Relaxed structures: Nb3VO10

In Nb3VO10, every O atom was replaced by S or Se. Each began in the structure of Nb3VO10, and the atoms and the lattice relaxed within its symmetry.

Nb3VO10 (Pm), relaxed in rVV10:
{"group": "Pm", "cell": {"a": 6.632, "b": 3.777, "c": 7.123, "beta": 90.98}, "sites": [["Nb", "1a", 0.2792, 0, 0.8004], ["Nb", "1b", 0.1863, 0.5, 0.3929], ["Nb", "1b", 0.7233, 0.5, 0.2036], ["O", "1a", 0.1446, 0, 0.4697], ["O", "1a", 0.3174, 0, 0.0399], ["O", "1a", 0.5754, 0, 0.6762], ["O", "1a", 0.7451, 0, 0.3051], ["O", "1a", 0.9667, 0, 0.7965], ["O", "1b", 0.0266, 0.5, 0.1771], ["O", "1b", 0.2664, 0.5, 0.7064], ["O", "1b", 0.4488, 0.5, 0.329], ["O", "1b", 0.6485, 0.5, 0.9695], ["O", "1b", 0.8604, 0.5, 0.5342], ["V", "1a", 0.8113, 0, 0.5995]]}

Nb3VS10 (Pm), relaxed in rVV10:
{"group": "Pm", "cell": {"a": 7.912, "b": 4.689, "c": 8.703, "beta": 91.35}, "sites": [["Nb", "1a", 0.2409, 0, 0.7843], ["Nb", "1b", 0.1849, 0.5, 0.4038], ["Nb", "1b", 0.7579, 0.5, 0.2173], ["S", "1a", 0.1238, 0, 0.4752], ["S", "1a", 0.3387, 0, 0.019], ["S", "1a", 0.5646, 0, 0.6669], ["S", "1a", 0.7445, 0, 0.3074], ["S", "1a", 0.9433, 0, 0.8281], ["S", "1b", 0.0532, 0.5, 0.1572], ["S", "1b", 0.2645, 0.5, 0.7015], ["S", "1b", 0.4503, 0.5, 0.3329], ["S", "1b", 0.656, 0.5, 0.983], ["S", "1b", 0.8659, 0.5, 0.5298], ["V", "1a", 0.8114, 0, 0.5936]]}

Nb3VSe10 (Pm), relaxed in rVV10:
{"group": "Pm", "cell": {"a": 8.251, "b": 4.97, "c": 9.04, "beta": 91.45}, "sites": [["Nb", "1a", 0.2413, 0, 0.7857], ["Nb", "1b", 0.1832, 0.5, 0.4037], ["Nb", "1b", 0.765, 0.5, 0.216], ["Se", "1a", 0.1214, 0, 0.476], ["Se", "1a", 0.3466, 0, 0.0254], ["Se", "1a", 0.5568, 0, 0.6648], ["Se", "1a", 0.7467, 0, 0.3038], ["Se", "1a", 0.9402, 0, 0.8361], ["Se", "1b", 0.0599, 0.5, 0.1468], ["Se", "1b", 0.2569, 0.5, 0.7051], ["Se", "1b", 0.4546, 0.5, 0.3366], ["Se", "1b", 0.6508, 0.5, 0.9783], ["Se", "1b", 0.8651, 0.5, 0.5277], ["V", "1a", 0.8113, 0, 0.5941]]}
